Crystal record: MgAg2SiO4 (P-3m1)

MgAg2SiO4 was derived from MgCu2SiO4 (P-3m1; itself made from CuAlO2 by substitution) by replacing Cu by Ag.

Method
We optimised the atoms and lattice with plane-wave PBE in Quantum ESPRESSO, keeping the symmetry.

Computing times, on virtual CPUs of a shared server
Method | k-points | One run
PBE (Quantum ESPRESSO) | 13×13×3 | 1.8 min on 6 CPUs
One run is the wall time to compute the 8-atom cell from scratch, at fixed geometry with those k-points, plus any analysis of its bands, orbitals and charges, which differs between methods.

The cell's proportions changed by 40% as it relaxed. A machine-learned potential finds that this structure, once disturbed, distorts and gains at least 86 meV per atom. The density of states is a broadened average over interpolated bands, and can be 20% or more from the value at the Fermi level itself.

Structure
data_MgAg2SiO4
_symmetry_space_group_name_H-M 'P-3m1'
_symmetry_Int_Tables_number 164
_cell_length_a 2.864
_cell_length_b 2.864
_cell_length_c 15.782
_cell_angle_alpha 90
_cell_angle_beta 90
_cell_angle_gamma 120
loop_
_atom_site_label
_atom_site_fract_x
_atom_site_fract_y
_atom_site_fract_z
O1 0.3333 0.6667 0.4276
O2 0.3333 0.6667 0.0552
Mg1 0 0 0.5
Si1 0 0 0
Ag1 0.3333 0.6667 0.2956

Properties
Property | PBE
Formation energy (eV/atom) | −1.255
Volume per atom (Å³) | 14.01
Density of states at E_F (states/eV per atom) | 0.42

It has no band gap in PBE, and the states at the Fermi level are mainly O p. The machine-learned potential SevenNet-0 has no result, as it relaxes the crystal to another structure.